Relaxed structures from a DFT study of interstitial Ru in LiNbO3 (R3c)

They can include metastable forms and reference structures, such as a clean host or a free molecule. Learned potentials proposed many of the starting structures, and made any amorphous part.

A periodic cell (Li38Nb38O114Ru, charge +4, atomic moments summing to 1.9 μB), relaxed in r2SCAN:
191
Lattice="7.7065 10.3818 4.6279 12.8441 -1.4831 -4.6279 -5.1376 11.8649 -4.6279" pbc="T T T"
Ru 7.745 10.356 -9.077
O 8.451 8.972 -7.766
O 6.214 10.481 -7.815
O 8.579 11.668 -7.766
Li 5.13 8.902 -6.955
Li 7.727 13.356 -6.968
Li 10.297 8.91 -6.539
Nb 10.286 5.944 -6.228
Nb 2.568 10.365 -6.226
Nb 7.715 10.393 -6.154
Nb 10.248 14.852 -6.215
O 12.152 3.005 -5.351
O 9.273 4.599 -5.357
O 6.808 5.745 -5.364
O 11.945 5.758 -5.351
O 4.454 7.483 -5.366
O 6.722 9.013 -5.38
O 4.253 10.206 -5.378
O 1.888 11.927 -5.363
O 7 11.921 -5.369
O 12.159 11.922 -5.369
O 4.129 13.473 -5.363
O 9.263 13.456 -5.382
O 6.808 14.649 -5.365
O 11.941 14.642 -5.354
O 9.596 7.493 -5.347
O 1.537 9.038 -5.35
O 11.84 9.034 -5.328
O -1.02 10.232 -5.332
O 9.386 10.217 -5.327
O 9.586 16.377 -5.334
O 11.863 17.915 -5.348
Li 0.016 11.826 -4.68
Li 10.271 3.02 -4.645
Li 2.568 7.421 -4.615
Li 7.707 7.404 -4.622
Li 12.841 7.418 -4.624
Li 5.122 11.869 -4.604
Li 10.279 11.885 -4.614
Li 7.712 16.314 -4.609
Li 12.802 16.29 -4.638
Nb 10.165 0.097 -4.019
Li -2.552 10.342 -4.005
Nb -2.432 13.409 -3.976
Nb 15.361 17.649 -4.008
Nb 7.715 4.457 -3.921
Nb 12.85 4.451 -3.908
Nb -0.004 8.889 -3.919
Nb 5.114 8.894 -3.911
Nb 2.535 13.322 -3.931
Nb 7.711 13.366 -3.904
Nb 12.819 13.37 -3.928
Nb 10.273 17.802 -3.9
Nb 10.279 8.887 -3.841
O 8.7 3.076 -3.068
O 13.857 3.076 -3.055
O 11.164 4.254 -3.054
O 6.121 7.54 -3.05
O -1.737 8.814 -3.056
O 5.805 10.442 -3.055
O 16.092 10.436 -3.052
O 0.659 10.45 -3.062
O -1.671 11.905 -3.058
O 8.7 11.995 -3.051
O 0.852 13.167 -3.065
O 6.028 13.167 -3.053
O 3.241 14.894 -3.052
O 13.526 14.899 -3.058
O 13.741 17.647 -3.055
O 8.611 -0.167 -3.033
O 5.81 1.536 -3.043
O 10.973 1.518 -3.05
O 3.551 3.092 -3.043
O 6.017 4.262 -3.033
O 3.236 6.003 -3.038
O 8.376 5.987 -3.045
O 13.528 5.982 -3.033
O 0.953 7.546 -3.024
O 11.266 7.516 -3.014
O 3.437 8.718 -3.049
O 8.587 8.727 -3.023
O 13.734 8.713 -3.033
O 10.964 10.439 -3.018
O 3.541 11.995 -3.04
O 13.841 11.986 -3.042
O 11.165 13.173 -3.044
O 16.313 13.174 -3.038
O -1.852 14.869 -3.013
O 8.388 14.902 -3.035
O 0.99 16.439 -3.043
O 6.123 16.422 -3.046
O 11.278 16.439 -3.045
O 16.385 16.434 -3.044
O 3.467 17.631 -3.049
O 8.604 17.616 -3.03
O 10.955 19.359 -3.04
Li 7.68 1.501 -2.288
Li -0.008 5.945 -2.3
Li 5.127 5.949 -2.307
Li 10.269 5.922 -2.343
Li 15.392 5.92 -2.311
Li 2.557 10.373 -2.312
Li 7.697 10.39 -2.314
Li 12.829 10.376 -2.309
Li 0.022 14.843 -2.27
Li 5.149 14.804 -2.299
Li 10.271 14.841 -2.305
Li 15.404 14.82 -2.284
Li 7.767 19.246 -2.32
Nb 0.03 3.019 -1.653
Nb 17.891 7.415 -1.663
Nb 15.348 11.875 -1.661
Nb 2.596 16.25 -1.653
Nb 10.291 2.913 -1.636
Nb 5.145 3.014 -1.641
Nb 2.566 7.415 -1.591
Nb 7.678 7.413 -1.598
Nb 12.853 7.401 -1.585
Nb -0.01 11.862 -1.61
Nb 5.124 11.867 -1.613
Nb 10.266 11.878 -1.596
Nb 7.703 16.321 -1.591
Nb 12.839 16.321 -1.602
O 4.11 1.567 -0.758
O 17.122 11.683 -0.76
O 1.88 17.883 -0.773
O 1.697 20.687 -0.76
O 1.745 -0.033 -0.692
O 1.675 2.759 -0.729
O 6.785 2.779 -0.732
O 4.429 4.491 -0.715
O 9.567 4.486 -0.748
O 6.682 6.046 -0.73
O 11.855 6.029 -0.737
O 1.551 6.056 -0.737
O 4.23 7.236 -0.711
O 9.369 7.217 -0.741
O 14.535 7.224 -0.724
O 12.164 8.947 -0.72
O 1.876 8.964 -0.73
O 7.005 8.955 -0.735
O 17.287 8.953 -0.731
O 19.629 10.416 -0.743
O 4.132 10.513 -0.734
O 9.27 10.509 -0.747
O 14.427 10.507 -0.719
O 1.657 11.69 -0.727
O 6.812 11.684 -0.739
O 11.949 11.685 -0.728
O 4.467 13.418 -0.729
O 9.588 13.423 -0.725
O 14.737 13.396 -0.734
O 1.577 14.96 -0.733
O 6.713 14.963 -0.712
O 11.848 14.959 -0.719
O 4.238 16.146 -0.729
O 9.374 16.15 -0.714
O 7.013 17.878 -0.738
O 4.16 19.463 -0.731
Li 10.24 8.894 -0.226
Li 7.653 4.437 -0.021
Li 2.542 4.49 0.007
Li 5.131 8.909 -0.023
Li 15.385 8.87 0.008
Li 7.705 13.349 -0.021
Li 12.838 13.342 -0.005
Li 2.581 13.353 -0.006
Li 5.154 17.79 -0.023
Nb 10.229 5.802 0.615
Nb 5.129 5.934 0.721
Nb 2.536 10.399 0.691
Nb 7.673 10.411 0.683
Nb 12.854 10.39 0.695
Nb 5.143 14.839 0.716
Nb 10.292 14.844 0.696
O 11.021 7.42 1.522
O 8.68 8.994 1.528
O 3.451 5.739 1.597
O 5.814 7.473 1.606
O 3.555 9.019 1.584
O 13.833 9.03 1.593
O 6.019 10.212 1.57
O 11.144 10.236 1.588
O 8.394 11.918 1.574
O 6.13 13.471 1.605
O 8.6 14.651 1.604
O 5.812 16.404 1.579
Li 7.681 7.411 2.244
Li 5.127 11.86 2.241
Li 10.264 11.891 2.246
Nb 10.324 8.743 2.71

A periodic cell (Li38Nb38O114Ru), relaxed in r2SCAN:
191
Lattice="7.7065 10.3818 4.6279 12.8441 -1.4831 -4.6279 -5.1376 11.8649 -4.6279" pbc="T T T"
O 8.392 8.949 -7.669
O 6.052 10.342 -7.7
O 8.548 11.69 -7.666
Li 10.279 8.895 -6.953
Li 7.737 13.375 -6.971
Li 5.114 8.766 -6.948
Nb 2.678 10.548 -6.457
Ru 5.222 11.702 -6.407
Nb 10.305 5.987 -6.276
Nb 7.612 10.356 -6.286
Nb 10.258 14.842 -6.238
O 12.127 3.015 -5.35
O 9.271 4.61 -5.382
O 11.954 5.747 -5.356
O 6.804 5.757 -5.358
O 4.462 7.481 -5.36
O 9.587 7.482 -5.369
O 11.844 9.033 -5.36
O 1.605 9.142 -5.362
O 9.342 10.188 -5.358
O 12.142 11.945 -5.388
O 1.941 11.977 -5.429
O 4.256 13.311 -5.377
O 11.957 14.682 -5.379
O 9.58 16.387 -5.364
O 11.845 17.899 -5.373
O 6.729 8.991 -5.319
O 4.331 10.207 -5.337
O -0.918 10.25 -5.35
O 9.302 13.502 -5.322
O 6.818 14.657 -5.344
O 7.117 11.955 -5.215
Li 10.24 3.005 -4.679
Li 2.569 7.494 -4.68
Li 7.711 7.4 -4.614
Li 12.804 7.424 -4.627
Li 10.236 11.847 -4.645
Li 0.016 11.877 -4.646
Li 7.701 16.328 -4.61
Li 12.851 16.33 -4.607
Nb 10.006 -0.039 -4.12
Li 5.15 11.915 -4.09
Nb 0.113 8.935 -4.005
Nb 10.218 8.953 -3.951
Nb 12.792 13.384 -3.959
Nb 7.726 4.455 -3.937
Nb 12.848 4.45 -3.948
Nb 5.144 8.89 -3.892
Nb -2.608 13.347 -3.913
Nb 2.554 13.337 -3.939
Nb 7.707 13.374 -3.869
Nb 10.249 17.813 -3.937
Nb 15.422 17.795 -3.933
O 5.755 1.552 -3.058
O 8.71 3.068 -3.064
O 13.497 5.98 -3.053
O 1.022 7.543 -3.067
O 11.244 7.555 -3.072
O -1.623 8.703 -3.064
O 16.067 10.43 -3.051
O 0.681 10.486 -3.052
O 13.823 12.011 -3.119
O 0.895 13.177 -3.07
O 16.273 13.202 -3.053
O 3.258 14.887 -3.091
O 13.512 14.895 -3.054
O 0.98 16.431 -3.062
O 16.415 16.437 -3.066
O 3.452 17.612 -3.069
O 13.744 17.589 -3.06
O 10.972 19.365 -3.081
O 10.968 1.434 -3.01
O 3.547 3.109 -3.031
O 13.835 3.09 -3.045
O 11.162 4.23 -3.046
O 6.048 4.268 -3.046
O 3.263 5.991 -3.033
O 8.394 5.99 -3.045
O 6.133 7.518 -3.033
O 3.462 8.728 -3.043
O 8.579 8.726 -3.029
O 13.702 8.715 -3.049
O 5.804 10.443 -2.98
O 10.934 10.465 -3.048
O -1.602 12.002 -3.04
O 3.56 12.009 -2.996
O 8.69 12.007 -3.005
O 6.039 13.193 -2.953
O 11.154 13.192 -3.039
O -1.912 14.895 -3.049
O 8.42 14.944 -3.036
O 6.129 16.435 -3.046
O 11.252 16.468 -3.041
O 8.594 17.645 -3.047
Li 7.602 1.537 -2.417
Li -0.001 5.946 -2.328
Li 5.142 5.922 -2.315
Li 10.266 5.943 -2.336
Li 15.37 5.941 -2.305
Li 2.559 10.394 -2.32
Li 7.695 10.388 -2.299
Li 12.813 10.402 -2.344
Li -0.013 14.83 -2.32
Li 5.128 14.85 -2.299
Li 10.274 14.86 -2.289
Li 15.412 14.865 -2.308
Li 7.73 19.287 -2.276
Nb 17.991 7.349 -1.652
Nb 15.312 11.894 -1.667
Nb -0.052 2.946 -1.593
Nb 5.131 2.964 -1.617
Nb 10.308 2.977 -1.636
Nb 2.557 7.416 -1.618
Nb 7.697 7.414 -1.599
Nb 12.769 7.423 -1.633
Nb -0.016 11.861 -1.61
Nb 10.249 11.882 -1.59
Nb 2.568 16.314 -1.627
Nb 7.707 16.316 -1.603
Nb 12.835 16.304 -1.603
Nb 5.131 20.786 -1.603
Nb 5.123 11.869 -1.5
O 14.265 10.52 -0.884
O 6.836 2.782 -0.767
O 11.812 6.027 -0.757
O 14.468 7.222 -0.763
O 17.211 8.903 -0.805
O 17.029 11.757 -0.788
O 1.568 14.962 -0.763
O 1.889 17.86 -0.755
O 7.044 17.89 -0.761
O 1.851 0.069 -0.726
O 4.131 1.622 -0.72
O 1.634 2.783 -0.722
O 4.443 4.512 -0.736
O 9.575 4.451 -0.727
O 1.566 6.041 -0.736
O 6.708 6.044 -0.736
O 4.237 7.241 -0.739
O 9.378 7.223 -0.732
O 12.097 8.944 -0.728
O 1.865 8.954 -0.741
O 7.015 8.954 -0.722
O 4.135 10.48 -0.698
O 9.259 10.507 -0.722
O 19.472 10.499 -0.743
O 1.661 11.686 -0.734
O 6.811 11.71 -0.681
O 11.912 11.714 -0.722
O 4.411 13.413 -0.69
O 9.567 13.426 -0.714
O 14.684 13.413 -0.735
O 6.706 14.97 -0.719
O 11.835 14.954 -0.732
O 4.247 16.139 -0.748
O 9.382 16.164 -0.716
O 4.139 19.409 -0.739
O 1.661 20.593 -0.734
Li 15.279 8.915 -0.21
Li 2.55 4.431 -0.003
Li 7.699 4.443 -0.002
Li 5.128 8.885 0
Li 10.239 8.9 0.011
Li 20.488 8.929 -0.001
Li 2.518 13.362 -0.016
Li 7.694 13.375 0.041
Li 12.814 13.355 0.026
Li 5.179 17.833 0.003
Nb 5.113 5.911 0.684
Nb 10.281 5.939 0.71
Nb 2.536 10.367 0.712
Nb 7.705 10.373 0.723
Nb 12.813 10.368 0.696
Nb 10.249 14.85 0.721
Nb 5.113 14.858 0.717
O 15.825 10.295 1.135
O 3.448 5.77 1.573
O 5.82 7.47 1.564
O 10.949 7.467 1.594
O 3.53 8.997 1.57
O 8.685 9.001 1.582
O 13.734 8.988 1.584
O 6.011 10.199 1.572
O 11.125 10.217 1.566
O 8.373 11.916 1.608
O 6.111 13.476 1.571
O 8.582 14.655 1.598
O 5.832 16.37 1.583
Li 5.118 11.865 2.227
Li 7.721 7.395 2.309
Li 10.256 11.89 2.324

A periodic cell (Li38Nb38O114Ru, charge +1, atomic moments summing to 0.9 μB), relaxed in r2SCAN:
191
Lattice="7.7065 10.3818 4.6279 12.8441 -1.4831 -4.6279 -5.1376 11.8649 -4.6279" pbc="T T T"
Li 7.667 10.371 -8.829
O 8.364 8.96 -7.628
O 6.11 10.507 -7.579
O 8.597 11.669 -7.623
Li 5.117 8.897 -6.923
Li 10.267 8.907 -6.938
Li 7.732 13.349 -6.911
Nb 10.275 5.944 -6.233
Nb 2.556 10.394 -6.212
Nb 10.275 14.846 -6.233
Nb 7.7 10.38 -6.146
O 9.269 4.587 -5.363
O 11.945 5.742 -5.361
O 6.808 5.753 -5.358
O 4.45 7.481 -5.363
O 9.59 7.481 -5.354
O 1.56 9.022 -5.351
O 11.856 9.018 -5.355
O 12.162 11.929 -5.357
O 9.276 13.486 -5.354
O 11.957 14.658 -5.364
O 9.6 16.382 -5.357
O 11.862 17.962 -5.365
O 12.135 2.991 -5.344
O 6.721 9.002 -5.308
O -0.903 10.226 -5.348
O 4.23 10.197 -5.341
O 9.394 10.217 -5.322
O 1.867 11.93 -5.337
O 7.015 11.93 -5.311
O 4.138 13.489 -5.345
O 6.817 14.678 -5.336
Li 10.294 3.029 -4.596
Li 2.562 7.417 -4.625
Li 7.707 7.401 -4.623
Li 12.831 7.386 -4.624
Li -0.014 11.879 -4.607
Li 5.121 11.871 -4.617
Li 10.277 11.886 -4.639
Li 7.721 16.335 -4.614
Li 12.829 16.35 -4.637
Nb 7.696 4.427 -3.931
Nb 12.832 4.417 -3.933
Nb -0.003 8.901 -3.912
Nb 5.117 8.888 -3.908
Nb 10.289 8.891 -3.915
Nb -2.593 13.354 -3.923
Nb 2.551 13.372 -3.922
Nb 7.708 13.377 -3.907
Nb 12.871 13.369 -3.941
Nb 10.292 17.819 -3.928
Nb 15.407 17.809 -3.926
Nb 10.274 0.019 -3.838
O 6.021 4.259 -3.052
O 3.237 5.99 -3.051
O 5.807 10.443 -3.061
O 3.556 11.998 -3.054
O 8.714 12.007 -3.051
O 13.857 11.988 -3.051
O 6.025 13.192 -3.055
O 11.181 13.208 -3.061
O 16.294 13.174 -3.073
O 11.281 16.446 -3.059
O 13.729 17.637 -3.057
O 8.598 -0.139 -2.977
O 5.818 1.546 -3.043
O 10.994 1.543 -2.988
O 3.548 3.089 -3.045
O 8.706 3.092 -3.038
O 13.84 3.082 -3.038
O 11.159 4.27 -3.034
O 8.388 5.978 -3.047
O 13.514 5.977 -3.049
O 0.972 7.531 -3.038
O 6.112 7.518 -3.047
O 11.272 7.522 -3.043
O -1.69 8.729 -3.048
O 3.438 8.716 -3.044
O 8.604 8.722 -3.041
O 13.734 8.73 -3.046
O 0.679 10.443 -3.037
O 10.972 10.44 -3.045
O 16.177 10.395 -3.046
O -1.584 11.992 -3.047
O 0.884 13.183 -3.038
O -1.902 14.88 -3.042
O 3.24 14.912 -3.047
O 8.395 14.913 -3.034
O 13.541 14.897 -3.044
O 0.984 16.44 -3.043
O 6.121 16.45 -3.038
O 16.393 16.457 -3.049
O 3.45 17.638 -3.048
O 8.608 17.624 -3.048
O 10.949 19.357 -3.033
Li 7.698 10.399 -2.492
Li 7.694 1.508 -2.286
Li -0.012 5.923 -2.294
Li 5.127 5.916 -2.312
Li 10.278 5.925 -2.315
Li 15.412 5.936 -2.309
Li 2.564 10.38 -2.334
Li 12.853 10.379 -2.306
Li -0.014 14.837 -2.316
Li 5.126 14.84 -2.33
Li 15.419 14.845 -2.296
Li 10.277 14.867 -2.32
Li 7.713 19.284 -2.317
Nb 0.01 2.961 -1.684
Nb 17.969 7.475 -1.653
Nb 10.343 11.907 -1.665
Nb 5.115 2.962 -1.603
Nb 10.283 2.978 -1.59
Nb 2.564 7.377 -1.624
Nb 7.713 7.375 -1.644
Nb 12.846 7.4 -1.616
Nb -0.014 11.869 -1.609
Nb 5.102 11.882 -1.633
Nb 15.422 11.854 -1.641
Nb 2.547 16.349 -1.625
Nb 7.704 16.336 -1.607
Nb 12.845 16.325 -1.613
Nb 5.15 20.758 -1.618
O 6.969 8.938 -0.778
O 4.149 10.505 -0.753
O 6.828 11.724 -0.8
O 4.436 13.424 -0.762
O 1.794 0.037 -0.729
O 4.117 1.595 -0.736
O 1.65 2.772 -0.727
O 6.798 2.791 -0.729
O 4.441 4.5 -0.727
O 9.583 4.525 -0.724
O 1.564 6.035 -0.735
O 6.696 6.043 -0.729
O 11.843 6.059 -0.721
O 4.234 7.232 -0.731
O 14.519 7.233 -0.736
O 9.373 7.254 -0.727
O 1.881 8.943 -0.734
O 12.187 8.96 -0.737
O 19.636 10.338 -0.665
O 9.354 10.524 -0.739
O 14.457 10.51 -0.731
O 1.678 11.697 -0.728
O 11.994 11.698 -0.75
O 17.144 11.783 -0.675
O 9.597 13.415 -0.732
O 14.746 13.389 -0.737
O 1.577 14.968 -0.742
O 6.714 14.959 -0.725
O 11.85 14.963 -0.734
O 9.375 16.148 -0.727
O 4.229 16.16 -0.735
O 1.867 17.896 -0.749
O 7.011 17.876 -0.739
O 4.13 19.416 -0.738
O 1.684 20.716 -0.738
O 17.165 8.964 -0.648
Li 2.554 4.436 0.01
Li 7.692 4.454 -0.005
Li 5.104 8.894 -0.029
Li 10.323 8.889 -0.005
Li 7.715 13.345 -0.039
Li 2.569 13.373 -0.036
Li 12.857 13.355 0.013
Li 5.131 17.83 0.006
Li 15.34 8.892 0.054
Nb 7.749 10.353 0.435
Nb 5.136 5.948 0.705
Nb 10.265 5.934 0.699
Nb 2.53 10.347 0.652
Nb 12.841 10.391 0.705
Nb 10.271 14.815 0.675
Nb 5.112 14.877 0.667
O 3.459 5.756 1.583
O 5.813 7.487 1.599
O 10.939 7.497 1.574
O 3.574 9.028 1.552
O 13.841 9.03 1.581
O 8.656 9.095 1.605
O 11.169 10.218 1.586
O 6.069 10.279 1.598
O 8.297 11.874 1.631
O 6.026 13.417 1.585
O 8.577 14.635 1.581
O 5.819 16.377 1.58
Li 7.707 7.438 2.288
Li 10.243 11.874 2.29
Ru 5.145 11.837 2.659
Li 7.766 10.38 2.958

A periodic cell (Li38Nb38O114Ru, charge +3, atomic moments summing to 1 μB), relaxed in r2SCAN:
191
Lattice="7.7065 10.3818 4.6279 12.8441 -1.4831 -4.6279 -5.1376 11.8649 -4.6279" pbc="T T T"
Li 7.674 10.372 -8.84
O 8.36 8.958 -7.631
O 6.105 10.507 -7.613
O 8.583 11.669 -7.643
Li 5.119 8.895 -6.92
Li 10.265 8.897 -6.934
Li 7.715 13.348 -6.935
Nb 10.269 5.944 -6.219
Nb 2.544 10.378 -6.206
Nb 10.254 14.837 -6.232
Nb 7.708 10.381 -6.149
O 12.135 2.996 -5.358
O 9.255 4.579 -5.363
O 6.8 5.748 -5.353
O 11.946 5.74 -5.353
O 4.442 7.473 -5.355
O 11.853 9.015 -5.35
O 12.163 11.92 -5.36
O 4.135 13.486 -5.359
O 9.274 13.481 -5.356
O 11.955 14.648 -5.358
O 6.81 14.664 -5.36
O 11.874 17.929 -5.354
O 9.591 7.476 -5.34
O 1.554 9.017 -5.346
O 6.709 9.008 -5.325
O -0.907 10.229 -5.339
O 4.225 10.194 -5.349
O 9.391 10.213 -5.323
O 1.872 11.925 -5.343
O 7.008 11.928 -5.327
O 9.601 16.378 -5.349
Li 10.264 2.993 -4.632
Li 2.55 7.424 -4.618
Li 7.699 7.415 -4.619
Li 12.823 7.402 -4.618
Li -0.002 11.878 -4.606
Li 5.119 11.867 -4.622
Li 10.273 11.875 -4.649
Li 7.709 16.322 -4.615
Li 12.832 16.328 -4.618
Nb 12.866 13.385 -3.98
Nb 7.703 4.463 -3.901
Nb 12.839 4.457 -3.91
Nb -0.01 8.897 -3.903
Nb 5.117 8.895 -3.906
Nb 10.284 8.894 -3.901
Nb -2.582 13.336 -3.907
Nb 2.555 13.362 -3.92
Nb 7.693 13.376 -3.912
Nb 10.261 17.814 -3.906
Nb 15.416 17.803 -3.921
Nb 10.238 -0.006 -3.829
O 8.7 3.088 -3.054
O 5.804 10.445 -3.06
O 10.978 10.446 -3.055
O 3.559 11.991 -3.054
O 8.71 12.009 -3.059
O 13.863 11.965 -3.069
O 6.018 13.189 -3.054
O 11.182 13.189 -3.06
O 16.284 13.173 -3.062
O 11.275 16.448 -3.053
O 13.73 17.621 -3.05
O 8.575 -0.135 -3.002
O 10.965 1.539 -3.047
O 5.806 1.551 -3.035
O 3.546 3.095 -3.041
O 13.84 3.091 -3.039
O 6.024 4.269 -3.036
O 11.163 4.269 -3.045
O 3.241 5.983 -3.038
O 8.393 6 -3.033
O 13.528 5.989 -3.039
O 0.981 7.536 -3.033
O 6.12 7.531 -3.042
O 11.281 7.53 -3.032
O -1.693 8.719 -3.038
O 3.439 8.709 -3.036
O 8.601 8.724 -3.035
O 13.749 8.73 -3.032
O 0.677 10.439 -3.031
O 16.208 10.39 -3.01
O -1.591 11.982 -3.038
O 0.884 13.168 -3.041
O -1.908 14.879 -3.045
O 3.236 14.904 -3.043
O 8.382 14.915 -3.041
O 13.533 14.878 -3.042
O 0.98 16.442 -3.042
O 6.119 16.45 -3.035
O 16.398 16.454 -3.045
O 3.448 17.626 -3.047
O 8.596 17.633 -3.034
O 10.951 19.359 -3.044
Li 7.695 10.415 -2.516
Li 7.682 1.511 -2.279
Li 5.138 5.929 -2.302
Li 10.284 5.935 -2.304
Li 15.407 5.939 -2.298
Li -0.01 5.96 -2.311
Li 2.567 10.381 -2.335
Li 12.834 10.361 -2.307
Li -0.014 14.825 -2.334
Li 5.123 14.836 -2.324
Li 10.264 14.879 -2.337
Li 15.423 14.863 -2.295
Li 7.695 19.282 -2.303
Nb 0.056 3.048 -1.68
Nb 10.345 11.943 -1.681
Nb 5.122 2.961 -1.594
Nb 10.27 2.977 -1.599
Nb 2.563 7.396 -1.608
Nb 7.702 7.397 -1.619
Nb 12.844 7.41 -1.597
Nb 17.983 7.372 -1.646
Nb -0.003 11.858 -1.601
Nb 5.101 11.88 -1.633
Nb 15.307 11.904 -1.648
Nb 2.555 16.35 -1.628
Nb 7.693 16.328 -1.598
Nb 12.844 16.341 -1.615
Nb 5.155 20.755 -1.609
O 19.594 10.396 -0.779
O 9.345 10.477 -0.798
O 6.83 11.718 -0.798
O 17.135 11.674 -0.812
O 1.789 0.047 -0.737
O 4.108 1.6 -0.733
O 1.648 2.789 -0.729
O 6.797 2.789 -0.724
O 4.446 4.51 -0.72
O 9.585 4.521 -0.73
O 1.558 6.038 -0.738
O 6.708 6.056 -0.727
O 11.848 6.061 -0.714
O 4.233 7.233 -0.723
O 14.531 7.225 -0.736
O 9.367 7.252 -0.721
O 1.881 8.946 -0.709
O 6.975 8.952 -0.742
O 12.184 8.966 -0.728
O 17.23 8.952 -0.704
O 4.146 10.505 -0.745
O 14.429 10.514 -0.726
O 1.684 11.693 -0.711
O 11.965 11.703 -0.738
O 4.438 13.416 -0.749
O 9.585 13.397 -0.735
O 14.717 13.401 -0.712
O 1.574 14.965 -0.739
O 6.696 14.966 -0.723
O 11.836 14.955 -0.736
O 9.37 16.142 -0.725
O 4.226 16.154 -0.726
O 1.868 17.891 -0.744
O 7.009 17.875 -0.73
O 4.124 19.415 -0.738
O 1.694 20.713 -0.736
Li 2.577 13.374 -0.052
Li 7.691 13.372 -0.06
Li 7.697 4.449 0.002
Li 2.562 4.451 0.03
Li 5.113 8.909 -0.03
Li 10.333 8.869 -0.005
Li 15.361 8.89 0.012
Li 12.838 13.361 0.047
Li 5.132 17.823 0.011
Nb 7.823 10.399 0.426
Nb 5.121 5.927 0.702
Nb 10.267 5.927 0.702
Nb 2.538 10.35 0.663
Nb 12.839 10.386 0.722
Nb 10.311 14.84 0.668
Nb 5.101 14.873 0.68
O 3.461 5.761 1.593
O 5.826 7.486 1.591
O 10.924 7.497 1.58
O 3.591 9.036 1.564
O 13.83 9.025 1.59
O 8.638 9.099 1.605
O 11.157 10.21 1.584
O 6.084 10.29 1.586
O 8.348 11.86 1.59
O 6.075 13.414 1.552
O 8.575 14.635 1.556
O 5.814 16.366 1.593
Li 7.726 7.429 2.276
Li 10.277 11.86 2.305
Ru 5.172 11.803 2.56
Li 7.774 10.364 2.951
